Crystal record: Sc3Fe4Ge2Si2 (Immm)

The starting structure is that of Sc3Ni4Ge4 (Immm), with Ni replaced by Fe, and the Ge on one of its sites replaced by Si.

VASP relaxed the atoms and the lattice in PBE, with PBE PAW potentials (Si, Sc_sv, Fe_pv, Ge_d), a 520 eV cutoff, Gaussian smearing of 0.1 eV and 7×4×2 k-points along the computed cell's own vectors. The spins are collinear and spin–orbit coupling is left out, so no moment has an orbital part. An atom's moment is the part within a sphere round it, so the atoms' moments needn't add up to the cell's. In a test, such moments on V to Ni lay typically 0.2 to 0.4 μB from measured ordered moments. In a test, a search of spin orders like the one below ended with antiparallel spins for three in four known antiferromagnets, and with parallel ones for seven in eight ferromagnets.

Computing times, on virtual CPUs of a shared server
Method | k-points | Work | Runs | Total CPU time
PBE (VASP) | 7×4×2 | 1 cell of 22 atoms, relaxed | 12 | 13 h
A total includes any relaxation, mostly from another method's geometry, and further runs for band edges, spin states, other properties or references, whose cells and meshes can differ.

The PBE formation energy is against the pure elements, each relaxed by the same method, and has no fitted corrections. In a test on known compounds, such values lay typically 0.05 eV per atom from measured enthalpies, and over 0.18 in one case of ten. It doesn't show whether the crystal is stable against other compounds.

The crystal is orthorhombic (Immm). Its 22-atom cell in POSCAR format:
Sc3Fe4Ge2Si2
1.0
-3.9024 0 0
0 6.6459 0
0 0 -12.7923
Si Sc Fe Ge
4 6 8 4
Direct
0 0 0.2221
0.5 0.5 0.2779
0.5 0.5 0.7221
0 0 0.7779
0 0.5 0.1252
0.5 0 0.3748
0 0 0
0.5 0 0.6252
0 0.5 0.8748
0.5 0.5 0.5
0 0.3117 0.316
0.5 0.8117 0.184
0.5 0.1883 0.184
0 0.6883 0.316
0.5 0.8117 0.816
0 0.3117 0.684
0 0.6883 0.684
0.5 0.1883 0.816
0.5 0.3023 0
0.5 0.6977 0
0 0.8023 0.5
0 0.1977 0.5

Spin moments in μB, in the same order of atoms:
PBE: −0.06 −0.06 0.06 0.06 −0.10 −0.10 0.00 0.10 0.10 0.00 1.79 1.79 1.79 1.79 −1.79 −1.79 −1.79 −1.79 0.00 0.00 0.00 0.00

Property | Method and value
Net spin moment of the 22-atom cell | PBE gives 0.00 μB
Formation energy | PBE gives −0.610 eV/atom
Volume | PBE gives 15.08 Å³ per atom

In PBE the state given has antiparallel spins that cancel, and no gap or one of under 0.1 eV. Its spins started with sizes of 3 μB on Fe. The cell was doubled to hold this order. The crystal was first relaxed from a start with parallel spins, and two other patterns of signs were then tried at that geometry. The lower lay 18 meV per atom of Fe below the first state, so it was relaxed in its turn and is the one given. The first had parallel spins, with a net moment of 13.57 μB for this cell. An order that wasn't tried may lie lower. The relaxation kept the symmetry of the atoms and their starting spins. Any distortions of under 0.02 Å were then averaged out.